Relaxed structures from a DFT study of interstitial Ta in HfS2 (P-3m1)

They can include metastable forms and reference structures, such as a clean host or a free molecule. Learned potentials proposed many of the starting structures, and made any amorphous part.

A periodic cell (Hf18S36Ta, charge +3), relaxed in r2SCAN+rVV10:
55
Lattice="10.8913 0 0 5.4457 9.4321 0 0 0 11.7602" pbc="T T T"
Hf 7.226 0.03 0.007
Hf 3.638 6.244 0.012
Hf 10.893 6.283 0.067
Hf 5.448 3.144 0.152
S 3.606 2.081 1.499
S 7.298 2.082 1.499
S 10.9 2.069 1.531
S 9.055 5.227 1.461
S 12.725 5.23 1.465
S 5.454 5.277 1.498
S 7.245 8.406 1.526
S 10.892 8.399 1.463
S 14.542 8.399 1.52
Ta 0.001 0.003 2.936
S 9.097 1.029 4.349
S 5.441 7.367 4.34
S 1.8 1.035 4.351
S 5.451 1.035 4.41
S 3.614 4.209 4.41
S 7.284 4.207 4.413
S 10.89 4.16 4.373
S 9.045 7.356 4.376
S 12.734 7.353 4.373
Hf 10.893 6.29 5.721
Hf 5.446 3.15 5.808
Hf 9.083 3.197 5.875
Hf 12.701 3.19 5.863
Hf 7.313 6.269 5.881
Hf 14.466 6.274 5.88
Hf 9.114 9.41 5.866
Hf 12.659 9.398 5.876
Hf 10.89 0.003 5.968
S 3.613 2.091 7.241
S 7.282 2.082 7.243
S 5.439 5.27 7.242
S 10.891 2.12 7.302
S 9.117 5.264 7.273
S 12.667 5.262 7.266
S 10.889 8.34 7.267
S 7.283 8.373 7.303
S 14.507 8.377 7.309
S 1.836 1.063 10.328
S 9.061 1.062 10.332
S 5.448 7.312 10.332
S 5.45 1.094 10.366
S 3.677 4.173 10.367
S 7.224 4.174 10.361
S 10.898 4.165 10.39
S 12.727 7.346 10.395
S 9.062 7.353 10.387
Hf 5.454 9.431 11.666
Hf 3.681 0.034 11.758
Hf 1.875 3.169 11.753
Hf 9.027 3.167 11.752
Hf 7.261 6.243 11.757

A periodic cell (Hf18S36Ta, charge +3, atomic moments summing to 1.3 μB), relaxed in r2SCAN+rVV10:
55
Lattice="10.8913 0 0 5.4457 9.4321 0 0 0 11.7602" pbc="T T T"
Hf 3.68 0.028 0.001
Hf 7.228 0.021 0.003
Hf 9.025 3.169 0.01
Hf 3.631 6.249 0.015
Hf 7.262 6.238 0.008
Hf 5.444 3.143 0.147
Hf 10.895 6.29 0.05
S 10.912 2.034 1.477
S 3.606 2.079 1.496
S 7.3 2.075 1.498
S 9.062 5.23 1.466
S 12.72 5.234 1.464
S 5.452 5.281 1.5
S 7.217 8.43 1.477
S 10.898 8.398 1.462
S 14.57 8.413 1.467
Ta 0.002 0.002 2.936
S 1.771 1.023 4.406
S 5.444 1.039 4.411
S 9.123 1.006 4.395
S 3.621 4.202 4.409
S 7.28 4.205 4.408
S 10.889 4.154 4.374
S 5.429 7.403 4.396
S 9.041 7.361 4.376
S 12.736 7.357 4.377
Hf 10.898 6.293 5.726
Hf 5.446 3.147 5.823
Hf 9.079 3.197 5.866
Hf 12.711 3.188 5.859
Hf 7.314 6.266 5.864
Hf 14.476 6.266 5.876
Hf 9.114 9.416 5.87
Hf 12.661 9.408 5.872
Hf 10.893 0.006 6.104
S 7.28 2.085 7.249
S 5.446 5.268 7.245
S 3.617 2.093 7.255
S 10.894 2.15 7.333
S 9.109 5.26 7.269
S 12.665 5.261 7.262
S 10.891 8.342 7.264
S 7.302 8.361 7.333
S 14.481 8.365 7.335
S 1.86 1.071 10.299
S 9.039 1.076 10.299
S 5.449 7.286 10.302
S 5.45 1.094 10.369
S 3.676 4.174 10.373
S 7.231 4.176 10.364
S 10.894 4.168 10.389
S 12.725 7.343 10.379
S 9.06 7.351 10.385
Hf 0 -0.001 11.529
Hf 1.865 3.17 11.758

A periodic cell (Hf18S36Ta, charge +1, atomic moments summing to 1.3 μB), relaxed in r2SCAN+rVV10:
55
Lattice="10.8913 0 0 5.4457 9.4321 0 0 0 11.7602" pbc="T T T"
Hf 3.664 0.026 0.025
Hf 7.246 0.024 0.026
Hf 1.856 3.156 0.02
Hf 9.055 3.159 0.021
Hf 3.647 6.265 0.03
Hf 7.266 6.263 0.02
Hf 5.45 3.145 0.126
Hf 10.908 6.294 0.07
S 3.618 2.086 1.505
S 7.297 2.082 1.503
S 10.906 2.105 1.525
S 9.072 5.236 1.471
S 12.723 5.235 1.475
S 5.456 5.271 1.505
S 7.274 8.393 1.527
S 10.898 8.394 1.476
S 14.528 8.387 1.525
Ta 0.002 0.002 2.937
S 1.812 1.049 4.348
S 9.067 1.043 4.346
S 5.436 7.332 4.348
S 5.444 1.043 4.397
S 3.617 4.2 4.398
S 7.269 4.199 4.402
S 10.886 4.164 4.369
S 12.724 7.35 4.369
S 9.044 7.354 4.371
Hf 10.891 6.291 5.747
Hf 5.433 3.142 5.803
Hf 12.694 3.171 5.843
Hf 9.096 9.414 5.847
Hf 12.677 9.41 5.848
Hf 9.075 3.173 5.853
Hf 7.285 6.275 5.853
Hf 14.486 6.279 5.854
Hf 16.317 9.421 5.915
S 3.612 2.091 7.246
S 7.264 2.087 7.241
S 5.435 5.252 7.244
S 10.887 2.112 7.281
S 9.098 5.253 7.254
S 12.671 5.254 7.256
S 7.272 8.374 7.281
S 10.886 8.351 7.256
S 14.494 8.373 7.295
S 1.847 1.062 10.337
S 5.455 1.085 10.377
S 9.069 1.061 10.35
S 3.671 4.182 10.377
S 7.243 4.183 10.38
S 10.906 4.184 10.39
S 5.455 7.324 10.352
S 9.076 7.35 10.392
S 12.729 7.345 10.389
Hf 0.023 0.015 11.718

A periodic cell (Hf18S36Ta, charge -1), relaxed in r2SCAN+rVV10:
55
Lattice="10.8913 0 0 5.4457 9.4321 0 0 0 11.7602" pbc="T T T"
S 7.257 2.101 1.388
S 3.719 2.165 1.425
S 10.788 2.166 1.421
S 5.442 5.236 1.39
S 9.042 5.219 1.373
S 12.691 5.22 1.411
S 7.258 8.276 1.443
S 10.87 8.385 1.416
S 14.521 8.389 1.415
Ta 1.812 1.07 2.209
S 12.718 7.338 4.438
S 5.431 1.04 4.481
S 9.107 1.044 4.467
S 3.61 4.173 4.484
S 7.272 4.193 4.466
S 10.938 4.181 4.486
S 5.468 7.361 4.468
S 9.086 7.367 4.482
S 1.841 1.046 4.6
Hf 7.273 0.002 5.865
Hf 5.463 3.145 5.904
Hf 9.083 3.148 5.907
Hf 3.647 6.289 5.867
Hf 7.27 6.287 5.913
Hf 10.903 6.294 5.873
Hf 12.72 3.214 6.036
Hf 9.152 9.392 6.018
Hf 16.281 9.388 5.979
S 7.272 2.082 7.324
S 5.447 5.239 7.325
S 9.097 5.241 7.319
S 3.661 2.102 7.369
S 10.879 2.09 7.353
S 12.72 5.296 7.368
S 7.263 8.354 7.36
S 10.946 8.356 7.371
S 14.502 8.357 7.359
S 1.809 1.045 10.249
S 5.454 1.028 10.274
S 9.052 1.02 10.267
S 3.622 4.215 10.268
S 7.255 4.204 10.258
S 10.889 4.212 10.267
S 5.409 7.336 10.273
S 9.086 7.338 10.278
S 12.691 7.328 10.319
Hf 0.019 0.018 11.749
Hf 3.596 0.021 11.738
Hf 7.243 0.004 11.728
Hf 1.812 3.131 11.714
Hf 5.445 3.145 11.674
Hf 9.069 3.121 11.664
Hf 3.628 6.283 11.733
Hf 7.235 6.327 11.687
Hf 10.847 6.274 11.732

A periodic cell (Hf18S36Ta, charge +5), relaxed in r2SCAN+rVV10:
55
Lattice="10.8913 0 0 5.4457 9.4321 0 0 0 11.7602" pbc="T T T"
Hf 9.006 3.186 -0.001
Hf 3.628 6.217 0.004
Hf 7.263 6.213 0.002
Hf 10.889 6.286 0.026
Hf 5.448 3.145 0.181
S 10.889 1.977 1.479
S 3.593 2.073 1.504
S 7.302 2.069 1.501
S 9.063 5.232 1.463
S 12.719 5.234 1.461
S 5.446 5.287 1.505
S 7.154 8.442 1.47
S 10.896 8.4 1.457
S 14.621 8.444 1.478
Ta 10.889 0.005 2.936
S 1.72 0.989 4.396
S 5.449 1.035 4.419
S 9.187 0.994 4.402
S 10.895 4.149 4.369
S 3.621 4.204 4.412
S 7.28 4.202 4.411
S 9.04 7.365 4.371
S 12.747 7.364 4.366
S 5.452 7.46 4.394
Hf 10.895 6.292 5.691
Hf 5.452 3.151 5.847
Hf 9.079 3.224 5.875
Hf 12.713 3.219 5.869
Hf 14.451 6.25 5.876
Hf 7.332 6.251 5.871
Hf 9.142 9.401 5.88
Hf 12.633 9.392 5.883
Hf 16.333 9.431 6.232
S 3.599 2.082 7.245
S 7.299 2.075 7.245
S 5.444 5.289 7.239
S 10.899 2.169 7.344
S 9.126 5.27 7.271
S 12.66 5.271 7.269
S 10.895 8.33 7.277
S 7.323 8.352 7.346
S 14.466 8.35 7.349
S 1.878 1.086 10.288
S 9.018 1.083 10.288
S 5.442 7.265 10.29
S 5.445 1.106 10.358
S 10.893 4.149 10.393
S 3.682 4.165 10.365
S 7.215 4.168 10.361
S 9.042 7.358 10.388
S 12.742 7.353 10.387
Hf 0.009 0.004 11.402
Hf 3.709 0.037 11.754
Hf 7.198 0.034 11.751
Hf 1.889 3.191 11.755

A periodic cell (Hf18S36Ta, atomic moments summing to 0.7 μB), relaxed in r2SCAN+rVV10:
55
Lattice="10.8913 0 0 5.4457 9.4321 0 0 0 11.7602" pbc="T T T"
Hf 3.66 0.025 0.038
Hf 7.248 0.027 0.037
Hf 1.849 3.155 0.031
Hf 9.058 3.156 0.042
Hf 3.652 6.265 0.038
Hf 7.265 6.257 0.03
Hf 5.447 3.143 0.119
Hf 10.907 6.292 0.07
S 3.619 2.083 1.507
S 7.292 2.078 1.512
S 10.923 2.107 1.548
S 9.074 5.235 1.486
S 12.719 5.238 1.478
S 5.457 5.266 1.513
S 7.284 8.391 1.547
S 10.902 8.385 1.481
S 14.52 8.376 1.537
Ta 0.002 0.002 2.936
S 9.057 1.045 4.326
S 1.821 1.06 4.336
S 5.418 7.329 4.325
S 5.441 1.051 4.393
S 3.621 4.199 4.395
S 7.268 4.2 4.388
S 10.885 4.17 4.36
S 9.049 7.358 4.362
S 12.722 7.353 4.366
Hf 5.433 3.145 5.803
Hf 9.078 3.179 5.843
Hf 12.689 3.17 5.835
Hf 7.283 6.28 5.831
Hf 10.895 6.292 5.754
Hf 14.492 6.282 5.843
Hf 9.093 9.41 5.837
Hf 12.682 9.41 5.835
Hf 16.316 9.42 5.886
S 3.611 2.09 7.242
S 7.264 2.09 7.231
S 5.438 5.25 7.239
S 10.882 2.112 7.272
S 9.088 5.251 7.253
S 12.671 5.251 7.259
S 7.267 8.373 7.264
S 10.887 8.352 7.257
S 14.489 8.374 7.282
S 1.853 1.062 10.354
S 5.455 1.084 10.376
S 9.074 1.063 10.368
S 3.67 4.185 10.375
S 7.254 4.185 10.38
S 10.902 4.186 10.395
S 5.46 7.323 10.362
S 9.077 7.346 10.402
S 12.73 7.347 10.392
Hf 0.023 0.016 11.748

A periodic cell (Hf18S36Ta, charge +2, atomic moments summing to 0.7 μB), relaxed in r2SCAN+rVV10:
55
Lattice="10.8913 0 0 5.4457 9.4321 0 0 0 11.7602" pbc="T T T"
Hf 3.668 0.028 0.009
Hf 7.237 0.02 0.016
Hf 1.859 3.162 0.002
Hf 9.04 3.162 0.012
Hf 3.639 6.259 0.023
Hf 7.261 6.252 0.011
Hf 5.445 3.143 0.138
Hf 10.899 6.289 0.071
S 3.613 2.085 1.498
S 7.299 2.081 1.501
S 10.926 2.083 1.525
S 9.058 5.23 1.471
S 12.723 5.236 1.47
S 5.457 5.276 1.503
S 7.268 8.419 1.526
S 10.896 8.393 1.47
S 14.528 8.391 1.514
Ta 0.002 0.002 2.936
S 9.072 1.017 4.347
S 5.416 7.354 4.349
S 1.812 1.044 4.359
S 5.447 1.043 4.403
S 3.616 4.201 4.404
S 7.283 4.203 4.402
S 10.886 4.161 4.369
S 9.041 7.355 4.374
S 12.728 7.35 4.375
Hf 10.897 6.292 5.736
Hf 5.441 3.147 5.802
Hf 10.886 0 5.943
Hf 9.083 3.185 5.862
Hf 12.701 3.177 5.851
Hf 7.3 6.271 5.861
Hf 14.482 6.276 5.871
Hf 9.105 9.419 5.857
Hf 12.673 9.407 5.864
S 3.618 2.098 7.248
S 7.274 2.088 7.241
S 5.44 5.258 7.245
S 10.889 2.118 7.294
S 9.1 5.254 7.265
S 12.667 5.257 7.258
S 10.888 8.344 7.259
S 7.278 8.373 7.29
S 14.499 8.375 7.306
S 1.842 1.062 10.329
S 9.063 1.063 10.341
S 5.451 7.317 10.341
S 5.453 1.092 10.374
S 3.675 4.179 10.375
S 7.242 4.182 10.368
S 10.898 4.177 10.39
S 9.068 7.347 10.39
S 12.722 7.34 10.387
Hf 0.008 0.005 11.691

A periodic cell (Hf18S36Ta, charge +2, atomic moments summing to 2 μB), relaxed in r2SCAN+rVV10:
55
Lattice="10.8913 0 0 5.4457 9.4321 0 0 0 11.7602" pbc="T T T"
Hf 3.674 0.023 0.011
Hf 7.236 0.022 0.009
Hf 1.858 3.169 0.009
Hf 9.045 3.17 0.018
Hf 3.638 6.257 0.019
Hf 7.269 6.25 0.014
Hf 5.448 3.146 0.131
Hf 10.9 6.293 0.051
S 3.609 2.081 1.494
S 7.299 2.076 1.495
S 10.906 2.053 1.468
S 9.071 5.237 1.468
S 12.72 5.239 1.466
S 5.452 5.28 1.498
S 7.228 8.417 1.469
S 10.9 8.395 1.465
S 14.567 8.41 1.475
Ta 0.002 0.002 2.936
S 1.773 1.026 4.398
S 5.443 1.041 4.409
S 9.112 1.019 4.403
S 3.62 4.198 4.407
S 7.271 4.197 4.405
S 10.889 4.156 4.375
S 5.436 7.383 4.405
S 9.041 7.36 4.379
S 12.732 7.354 4.379
Hf 10.893 6.29 5.742
Hf 5.44 3.144 5.822
Hf 9.073 3.185 5.859
Hf 12.703 3.179 5.855
Hf 7.295 6.265 5.856
Hf 14.484 6.268 5.865
Hf 9.105 9.416 5.864
Hf 12.669 9.412 5.862
Hf 16.32 9.423 6.08
S 3.615 2.093 7.256
S 7.27 2.087 7.252
S 10.889 2.141 7.324
S 5.439 5.256 7.252
S 9.104 5.256 7.262
S 12.668 5.256 7.262
S 10.889 8.346 7.264
S 7.296 8.359 7.324
S 14.475 8.36 7.336
S 1.866 1.075 10.299
S 9.045 1.077 10.307
S 5.453 7.294 10.31
S 5.453 1.09 10.369
S 3.673 4.18 10.372
S 7.237 4.18 10.371
S 10.9 4.18 10.383
S 9.071 7.349 10.381
S 12.726 7.344 10.378
Hf 0.019 0.013 11.553

A periodic cell (Hf18S36Ta, charge +4, atomic moments summing to 0.7 μB), relaxed in r2SCAN+rVV10:
55
Lattice="10.8913 0 0 5.4457 9.4321 0 0 0 11.7602" pbc="T T T"
Hf 7.21 0.03 0
Hf 3.631 6.23 0.009
Hf 7.262 6.226 0.001
Hf 10.891 6.286 0.043
Hf 5.449 3.145 0.166
S 10.892 2.019 1.507
S 3.601 2.077 1.502
S 7.299 2.075 1.5
S 9.06 5.227 1.46
S 12.72 5.23 1.462
S 5.448 5.283 1.502
S 7.2 8.421 1.488
S 10.893 8.399 1.462
S 14.578 8.421 1.487
Ta 0.001 0.003 2.937
S 1.763 1.014 4.387
S 5.449 1.038 4.411
S 9.14 1.014 4.385
S 3.62 4.206 4.41
S 7.281 4.207 4.414
S 10.893 4.153 4.37
S 5.449 7.416 4.367
S 9.042 7.361 4.374
S 12.741 7.359 4.371
Hf 10.893 6.29 5.708
Hf 5.45 3.151 5.83
Hf 9.08 3.21 5.872
Hf 12.709 3.206 5.864
Hf 7.324 6.263 5.878
Hf 14.459 6.258 5.877
Hf 9.132 9.407 5.873
Hf 12.645 9.401 5.876
Hf 10.891 0.012 6.117
S 3.606 2.088 7.244
S 7.29 2.082 7.245
S 5.445 5.281 7.24
S 10.898 2.152 7.333
S 9.121 5.267 7.272
S 12.665 5.268 7.267
S 10.895 8.336 7.27
S 7.304 8.365 7.329
S 14.486 8.364 7.326
S 1.855 1.072 10.308
S 9.037 1.071 10.304
S 5.444 7.283 10.3
S 5.446 1.099 10.363
S 3.677 4.168 10.366
S 7.22 4.169 10.361
S 10.896 4.155 10.394
S 12.734 7.349 10.39
S 9.05 7.354 10.388
Hf 5.449 9.423 11.516
Hf 3.696 0.034 11.759
Hf 1.883 3.179 11.756
Hf 9.015 3.172 11.755

A periodic cell (Hf36S72Ta, atomic moments summing to 0.7 μB), relaxed in r2SCAN+rVV10:
109
Lattice="10.8913 -6.2881 -5.8801 0 12.5762 -5.8801 10.8913 6.2881 5.8801" pbc="T T T"
Ta 10.891 6.288 -8.82
S 7.26 4.193 -7.353
S 10.891 4.181 -7.396
S 14.522 4.194 -7.353
S 9.068 7.343 -7.401
S 12.715 7.343 -7.401
S 10.892 10.479 -7.354
S 10.89 -2.13 -7.27
S 9.07 1.036 -7.32
S 12.711 1.036 -7.321
S 5.43 7.341 -7.322
S 16.351 7.342 -7.321
S 3.596 10.504 -7.265
S 7.251 10.494 -7.321
S 14.531 10.495 -7.321
S 18.185 10.504 -7.266
Hf 10.891 0 -5.881
Hf 9.035 3.133 -5.892
Hf 12.747 3.133 -5.892
Hf 7.233 6.255 -5.896
Hf 10.892 6.286 -5.853
Hf 14.549 6.256 -5.895
Hf 5.445 9.432 -5.881
Hf 16.337 9.432 -5.88
Hf 9.087 9.475 -5.891
Hf 12.696 9.474 -5.89
S 7.249 2.108 -4.461
S 10.892 2.13 -4.492
S 14.534 2.107 -4.463
S 5.454 5.219 -4.462
S 9.068 5.231 -4.466
S 12.715 5.229 -4.465
S 16.328 5.22 -4.463
S 7.293 8.36 -4.496
S 10.891 8.391 -4.467
S 14.489 8.36 -4.495
S 9.095 11.528 -4.463
S 12.686 11.528 -4.462
S 10.89 -4.181 -4.364
S 9.071 -1.036 -4.44
S 12.711 -1.036 -4.44
S 3.64 8.37 -4.439
S 18.142 8.37 -4.439
S 1.822 11.521 -4.359
S 5.46 11.523 -4.439
S 16.322 11.523 -4.439
S 19.958 11.521 -4.358
S 9.064 1.062 -1.452
S 12.719 1.063 -1.452
S 5.45 7.322 -1.45
S 16.331 7.321 -1.45
S 7.277 10.487 -1.452
S 14.505 10.485 -1.451
S 1.822 1.057 -1.414
S 5.436 1.068 -1.418
S 16.345 1.067 -1.418
S 19.959 1.059 -1.415
S 3.642 4.18 -1.419
S 7.253 4.19 -1.429
S 10.892 4.196 -1.439
S 14.528 4.191 -1.428
S 18.139 4.181 -1.417
S 9.078 7.337 -1.439
S 12.704 7.337 -1.439
S 10.891 10.492 -1.428
S 9.095 13.625 -1.418
S 12.687 13.624 -1.417
S 10.891 16.761 -1.413
Hf 3.658 0.032 0.016
Hf 7.261 0.005 0
Hf 10.891 0.025 -0.043
Hf 14.52 0.004 0.001
Hf 18.125 0.032 0.015
Hf 12.703 3.149 0
Hf 1.855 3.155 0.012
Hf 5.467 3.156 0.04
Hf 9.08 3.15 -0.001
Hf 16.314 3.154 0.04
Hf 19.926 3.155 0.012
Hf 3.635 6.287 -0.001
Hf 7.27 6.288 -0.001
Hf 10.891 6.288 -0.001
Hf 14.512 6.287 0.001
Hf 18.147 6.289 0.001
Hf 5.468 9.421 -0.04
Hf 9.079 9.426 0
Hf 12.701 9.426 0.001
Hf 16.315 9.42 -0.04
Hf 7.262 12.572 -0.001
Hf 10.89 12.551 0.043
Hf 14.52 12.571 0
Hf 9.086 15.678 0.01
Hf 12.695 15.678 0.011
S 10.891 2.084 1.428
S 9.078 5.239 1.438
S 12.703 5.238 1.439
S 7.254 8.384 1.428
S 10.89 8.378 1.438
S 14.528 8.385 1.429
S 3.63 2.095 1.473
S 7.277 2.09 1.451
S 14.505 2.089 1.452
S 18.151 2.094 1.473
S 5.451 5.254 1.45
S 16.331 5.253 1.45
S 9.063 11.513 1.452
S 12.718 11.513 1.452
S 10.89 14.673 1.473
Hf 10.89 6.29 5.854

A periodic cell (Hf36S72Ta, charge +3), relaxed in r2SCAN+rVV10:
109
Lattice="10.8913 -6.2881 -5.8801 0 12.5762 -5.8801 10.8913 6.2881 5.8801" pbc="T T T"
Ta 10.889 6.294 -8.82
S 10.889 4.22 -7.41
S 9.093 7.332 -7.409
S 12.685 7.332 -7.41
S 10.888 -2.138 -7.259
S 9.069 1.052 -7.313
S 12.707 1.053 -7.314
S 7.258 4.198 -7.345
S 14.519 4.198 -7.347
S 5.441 7.337 -7.317
S 16.336 7.337 -7.315
S 3.587 10.512 -7.259
S 7.259 10.49 -7.318
S 10.889 10.482 -7.347
S 14.518 10.49 -7.317
S 18.19 10.513 -7.259
Hf 10.889 0.005 -5.879
Hf 9.002 3.124 -5.869
Hf 12.776 3.126 -5.87
Hf 7.201 6.245 -5.871
Hf 14.574 6.245 -5.87
Hf 5.444 9.437 -5.882
Hf 16.333 9.438 -5.881
Hf 9.085 9.515 -5.87
Hf 12.692 9.514 -5.87
Hf 10.89 6.294 -5.819
S 7.239 2.115 -4.457
S 14.539 2.115 -4.46
S 10.889 2.15 -4.5
S 5.446 5.226 -4.457
S 9.068 5.242 -4.459
S 12.71 5.242 -4.456
S 16.331 5.225 -4.459
S 7.3 8.366 -4.501
S 10.888 8.399 -4.462
S 14.477 8.366 -4.5
S 9.092 11.544 -4.457
S 12.683 11.543 -4.457
S 9.071 -1.041 -4.442
S 12.708 -1.042 -4.444
S 3.629 8.386 -4.446
S 18.151 8.385 -4.447
S 1.793 11.544 -4.352
S 5.445 11.536 -4.446
S 16.332 11.535 -4.443
S 10.889 -4.208 -4.349
S 19.983 11.545 -4.35
S 9.058 1.064 -1.453
S 5.442 7.322 -1.454
S 7.276 10.495 -1.458
S 14.501 10.496 -1.455
S 1.817 1.058 -1.421
S 5.441 1.077 -1.423
S 12.72 1.066 -1.45
S 16.336 1.077 -1.42
S 19.957 1.06 -1.419
S 3.644 4.184 -1.425
S 7.248 4.191 -1.428
S 10.888 4.2 -1.441
S 14.533 4.19 -1.424
S 18.133 4.185 -1.423
S 9.075 7.342 -1.437
S 12.704 7.341 -1.436
S 16.333 7.322 -1.449
S 10.89 10.498 -1.428
S 9.093 13.621 -1.423
S 12.683 13.618 -1.423
S 10.89 16.767 -1.421
Hf 10.888 0.05 -0.058
Hf 5.486 9.416 -0.059
Hf 16.292 9.417 -0.056
Hf 7.262 0.013 -0.001
Hf 14.516 0.012 0.001
Hf 3.685 0.057 -0.009
Hf 18.091 0.056 -0.007
Hf 1.885 3.176 -0.01
Hf 9.082 3.165 -0.001
Hf 12.694 3.168 0.001
Hf 19.893 3.177 -0.008
Hf 3.636 6.291 0
Hf 7.272 6.293 0
Hf 10.889 6.293 0
Hf 14.502 6.292 0.003
Hf 18.141 6.292 0.003
Hf 9.081 9.428 -0.001
Hf 12.697 9.426 0
Hf 7.263 12.572 -0.001
Hf 14.515 12.574 0
Hf 12.692 15.649 -0.011
Hf 9.087 15.652 -0.011
Hf 5.482 3.175 0.056
Hf 16.298 3.173 0.061
Hf 10.887 12.534 0.056
S 10.888 2.088 1.425
S 9.074 5.247 1.438
S 12.701 5.248 1.442
S 7.25 8.396 1.426
S 10.888 8.389 1.436
S 14.528 8.395 1.428
S 3.628 2.103 1.467
S 7.275 2.093 1.451
S 14.501 2.094 1.452
S 18.153 2.101 1.47
S 5.443 5.266 1.455
S 16.334 5.265 1.457
S 9.057 11.524 1.455
S 12.72 11.525 1.453
S 10.888 14.679 1.464
Hf 10.887 6.294 5.819

A periodic cell (Hf36S72Ta, charge +1, atomic moments summing to 1.3 μB), relaxed in r2SCAN+rVV10:
109
Lattice="10.8913 -6.2881 -5.8801 0 12.5762 -5.8801 10.8913 6.2881 5.8801" pbc="T T T"
Ta 10.891 6.288 -8.819
S 7.264 4.194 -7.353
S 10.891 4.185 -7.402
S 14.518 4.194 -7.355
S 9.07 7.339 -7.4
S 12.713 7.339 -7.402
S 10.891 10.476 -7.353
S 10.891 -2.134 -7.265
S 9.073 1.034 -7.321
S 12.71 1.035 -7.321
S 5.431 7.34 -7.32
S 16.35 7.339 -7.32
S 3.597 10.499 -7.265
S 7.251 10.491 -7.32
S 14.531 10.49 -7.32
S 18.186 10.5 -7.264
Hf 7.26 0 -5.88
Hf 10.892 0 -5.88
Hf 9.036 3.133 -5.893
Hf 12.748 3.135 -5.893
Hf 3.63 6.287 -5.88
Hf 7.231 6.258 -5.893
Hf 10.892 6.287 -5.851
Hf 14.55 6.257 -5.893
Hf 5.446 9.432 -5.88
Hf 16.337 9.432 -5.88
Hf 9.088 9.473 -5.893
Hf 12.694 9.472 -5.893
S 7.252 2.112 -4.464
S 10.892 2.134 -4.495
S 14.53 2.112 -4.465
S 5.454 5.225 -4.465
S 9.066 5.235 -4.468
S 12.716 5.235 -4.466
S 16.327 5.225 -4.465
S 7.293 8.366 -4.495
S 10.891 8.394 -4.467
S 14.489 8.365 -4.496
S 9.093 11.528 -4.464
S 12.689 11.527 -4.465
S 10.892 -4.185 -4.357
S 9.073 -1.035 -4.439
S 12.71 -1.034 -4.438
S 3.64 8.374 -4.44
S 18.143 8.374 -4.44
S 1.821 11.526 -4.358
S 5.46 11.525 -4.439
S 16.324 11.526 -4.44
S 19.961 11.525 -4.357
S 1.824 1.053 -1.41
S 5.437 1.063 -1.415
S 9.064 1.056 -1.449
S 12.717 1.056 -1.449
S 16.347 1.063 -1.414
S 19.959 1.054 -1.413
S 3.639 4.177 -1.416
S 7.249 4.185 -1.424
S 10.891 4.192 -1.434
S 14.534 4.185 -1.422
S 18.144 4.176 -1.415
S 5.446 7.321 -1.45
S 9.076 7.336 -1.434
S 12.707 7.336 -1.434
S 16.337 7.322 -1.45
S 7.274 10.486 -1.45
S 10.892 10.494 -1.422
S 14.509 10.486 -1.45
S 9.094 13.625 -1.415
S 12.689 13.625 -1.415
S 10.892 16.759 -1.412
Hf 3.66 0.031 0.014
Hf 7.262 0.002 0
Hf 10.891 0.02 -0.045
Hf 14.521 0.002 0
Hf 18.125 0.032 0.014
Hf 9.077 3.148 0
Hf 12.705 3.148 0
Hf 1.856 3.156 0.014
Hf 5.464 3.155 0.045
Hf 16.32 3.155 0.046
Hf 19.927 3.153 0.014
Hf 3.631 6.288 0
Hf 7.265 6.287 0
Hf 10.892 6.288 0
Hf 14.518 6.289 0
Hf 5.463 9.422 -0.045
Hf 9.078 9.428 0
Hf 12.705 9.428 0
Hf 16.319 9.422 -0.044
Hf 7.262 12.575 0
Hf 10.892 12.557 0.046
Hf 9.089 15.681 0.014
Hf 12.695 15.681 0.013
S 10.891 2.083 1.422
S 9.077 5.241 1.435
S 12.707 5.241 1.435
S 7.249 8.391 1.423
S 10.892 8.385 1.434
S 14.534 8.391 1.424
S 9.065 11.52 1.45
S 3.627 2.095 1.474
S 7.273 2.09 1.451
S 14.509 2.09 1.451
S 18.156 2.095 1.476
S 5.446 5.255 1.45
S 16.337 5.256 1.45
S 12.719 11.52 1.45
S 10.891 14.676 1.474
Hf 10.89 6.289 5.853
